Crystal record: CrHfC2 (I41/amd)

CrHfC2 was built from CrHfN2 (I41/amd) by replacing N by C.

PBEsol: plane-wave DFT (VASP), gave the structure
HSE06: hybrid DFT (our DFT code), at the PBEsol geometry

Computing times, on virtual CPUs of a shared AMD EPYC server
Method | k-points | One run
PBEsol (VASP) | 11×11×11 | not given
r2SCAN+rVV10 (our DFT code) | 11×11×11 | 2 min on 1 CPU
HSE06 (our DFT code) | 10×10×10 | 76 s on 16 CPUs
HSEsol (our DFT code) | 6×6×6 | 69 s on 4 CPUs
PBEsol+DMFT (w2dynamics) | 8×8×8 | not given
One run is the wall time to compute the 8-atom cell from scratch, at fixed geometry with those k-points, plus any analysis of its bands, orbitals and charges, which differs between methods. DMFT's k-points and times are for primitive cells, which can have fewer atoms, and one run covers its bands and all the iterations of its loop.

A machine-learned potential finds that this structure, once disturbed, distorts and gains at least 14 meV per atom. The formation energy's elemental references include diamond-cubic C. The anisotropy is the energy with the spins across an axis, as a mean over such directions, less that with them along it. Here that axis is the crystal's main axis of symmetry. It is the spin-orbit part alone, with no dipolar or shape energy, for a perfectly ordered crystal at 0 K, from the magnetic force theorem on a finer k-mesh than the one listed (in the first method, 20×20×20). In tests on 17 metals, PBEsol gave the measured sign for 16, but came within a factor of two for only 10. HSE06 tends to make a metal's bands too wide and its moments too large, so a GGA is often nearer to measurement. Bulk CrHfC2 (CrHfC2) was computed with parallel spins. At its relaxed geometry under PBEsol, one antiparallel start ends about 30 meV per magnetic atom higher, and no other order was tried.

Property | PBEsol | HSE06
Formation energy (eV/atom) | −0.269 | n/a
Spin moment per atom (μB) | 0.35 | 0.47
Volume per atom (Å³) | 10.40 | n/a
Magnetocrystalline anisotropy (positive for an easy axis), in meV/atom | −0.007 | n/a

It has no band gap in PBEsol, and the states at the Fermi level are mainly Cr d. It has none in HSE06 either. Dynamical mean-field theory (PBEsol+DMFT in w2dynamics; U = 5.7 eV and J = 0.7 eV on Cr d) describes the paramagnet at 600 K. Such results depend on U and J. The paramagnet is a metal whose quasiparticles are damped, so its mass enhancement is rough. It has a mass enhancement of 2.3 and unscreened d moments of up to 1.1 μB.

At 0 K, PBEsol in our DFT code finds no imaginary vibration at the zone centre, though the machine-learned potential SevenNet-l3i5 finds it unstable, with imaginary vibration at the zone centre (down to 40i cm⁻¹).

The crystal is tetragonal (I41/amd). Its primitive cell in POSCAR format:
CrHfC2
1.0
-2.1947 2.1947 4.3179
2.1947 -2.1947 4.3179
2.1947 2.1947 -4.3179
C Cr Hf
4 2 2
Direct
0.7397 0.7397 0
0.0103 0.5103 0.5
0.4897 0.9897 0.5
0.2603 0.2603 0
0.25 0.75 0.5
0.5 0.5 0
0 0 0
0.75 0.25 0.5